Relaxed structures: Mo3Ir

In Mo3Ir, one Ir atom in 8 was replaced by Fe or Pd. All runs used one cell of 32 atoms, in which the atoms and the lattice relaxed.

Mo3Ir (Pm-3n), relaxed in SG4 (VASP):
{"group": "Pm-3n", "cell": {"a": 4.941}, "sites": [["Ir", "2a", 0, 0, 0], ["Mo", "6d", 0, 0.25, 0.5]]}

Fe substituting for Ir in Mo3Ir (Pm-3n), 1 in 8, spin-polarized, relaxed in r2SCAN (our DFT code):
{"group": "Im-3", "cell": {"a": 9.92}, "sites": [["Fe", "2a", 0, 0, 0], ["Ir", "6b", 0, 0, 0.5], ["Ir", "8c", 0.25, 0.25, 0.25], ["Mo", "24g", 0, 0.1237, 0.2463], ["Mo", "24g", 0, 0.3748, 0.2503]]}

Fe substituting for Ir in Mo3Ir (Pm-3n), 1 in 8, spin-polarized, relaxed in PBEsol (our DFT code):
{"group": "Im-3", "cell": {"a": 9.86}, "sites": [["Fe", "2a", 0, 0, 0], ["Ir", "6b", 0, 0, 0.5], ["Ir", "8c", 0.25, 0.25, 0.25], ["Mo", "24g", 0, 0.1235, 0.2461], ["Mo", "24g", 0, 0.3746, 0.2504]]}

Pd substituting for Ir in Mo3Ir (Pm-3n), 1 in 8, relaxed in r2SCAN (our DFT code):
{"group": "Im-3", "cell": {"a": 9.936}, "sites": [["Ir", "6b", 0, 0, 0.5], ["Ir", "8c", 0.25, 0.25, 0.25], ["Mo", "24g", 0, 0.1252, 0.2506], ["Mo", "24g", 0, 0.3749, 0.2498], ["Pd", "2a", 0, 0, 0]]}

Pd substituting for Ir in Mo3Ir (Pm-3n), 1 in 8, relaxed in PBEsol (our DFT code):
{"group": "Im-3", "cell": {"a": 9.881}, "sites": [["Ir", "6b", 0, 0, 0.5], ["Ir", "8c", 0.25, 0.25, 0.25], ["Mo", "24g", 0, 0.1251, 0.2507], ["Mo", "24g", 0, 0.3748, 0.25], ["Pd", "2a", 0, 0, 0]]}

Pd substituting for Ir in Mo3Ir (Pm-3n), 1 in 8, relaxed in SG4 (VASP):
{"group": "Im-3", "cell": {"a": 9.884}, "sites": [["Ir", "6b", 0, 0, 0.5], ["Ir", "8c", 0.25, 0.25, 0.25], ["Mo", "24g", 0, 0.1251, 0.2506], ["Mo", "24g", 0, 0.3748, 0.2499], ["Pd", "2a", 0, 0, 0]]}

Pd substituting for Ir in Mo3Ir (Pm-3n), 1 in 8, relaxed in HSE06 (our DFT code):
{"group": "Im-3", "cell": {"a": 9.884}, "sites": [["Ir", "6b", 0, 0, 0.5], ["Ir", "8c", 0.25, 0.25, 0.25], ["Mo", "24g", 0, 0.1258, 0.2499], ["Mo", "24g", 0, 0.3745, 0.2495], ["Pd", "2a", 0, 0, 0]]}
